Relaxed structures: Fe2PtNi

In Fe2PtNi, one Fe atom in 16 (next to 6 Fe, 4 Ni and 2 Pt) was replaced by Al or Cr. All runs used one cell of 32 atoms, in which the atoms and the lattice relaxed.

Al substituting for Fe (next to 6 Fe, 4 Ni and 2 Pt) in Fe2PtNi (P2/m), 1 in 16, spin-polarized, relaxed in PBE:
{"group": "C2/m", "cell": {"a": 10.498, "b": 10.691, "c": 8.954, "beta": 125.24}, "sites": [["Al", "2b", 0, 0.5, 0], ["Fe", "2a", 0, 0, 0], ["Fe", "2c", 0, 0, 0.5], ["Fe", "2d", 0, 0.5, 0.5], ["Fe", "4g", 0, 0.2484, 0], ["Fe", "4h", 0, 0.248, 0.5], ["Fe", "8j", 0.0002, 0.125, 0.7503], ["Fe", "8j", 0.0005, 0.3731, 0.7462], ["Ni", "8j", 0.249, 0.1267, 0.7484], ["Ni", "8j", 0.2499, 0.3752, 0.7495], ["Pt", "4e", 0.25, 0.25, 0], ["Pt", "4f", 0.25, 0.25, 0.5], ["Pt", "4i", 0.2486, 0.5, 0.999], ["Pt", "4i", 0.2498, 0.5, 0.4993]]}

Cr substituting for Fe (next to 6 Fe, 4 Ni and 2 Pt) in Fe2PtNi (P2/m), 1 in 16, spin-polarized, relaxed in PBE (doubtful):
{"group": "C2/m", "cell": {"a": 10.518, "b": 10.688, "c": 8.923, "beta": 125.28}, "sites": [["Cr", "2b", 0, 0.5, 0], ["Fe", "2a", 0, 0, 0], ["Fe", "2c", 0, 0, 0.5], ["Fe", "2d", 0, 0.5, 0.5], ["Fe", "4g", 0, 0.2489, 0], ["Fe", "4h", 0, 0.2496, 0.5], ["Fe", "8j", 0, 0.3742, 0.7488], ["Fe", "8j", 0, 0.1254, 0.7507], ["Ni", "8j", 0.2495, 0.1252, 0.7493], ["Ni", "8j", 0.2497, 0.1248, 0.2495], ["Pt", "4e", 0.25, 0.25, 0], ["Pt", "4f", 0.25, 0.25, 0.5], ["Pt", "4i", 0.2498, 0.5, 0.0011], ["Pt", "4i", 0.2498, 0.5, 0.5001]]}
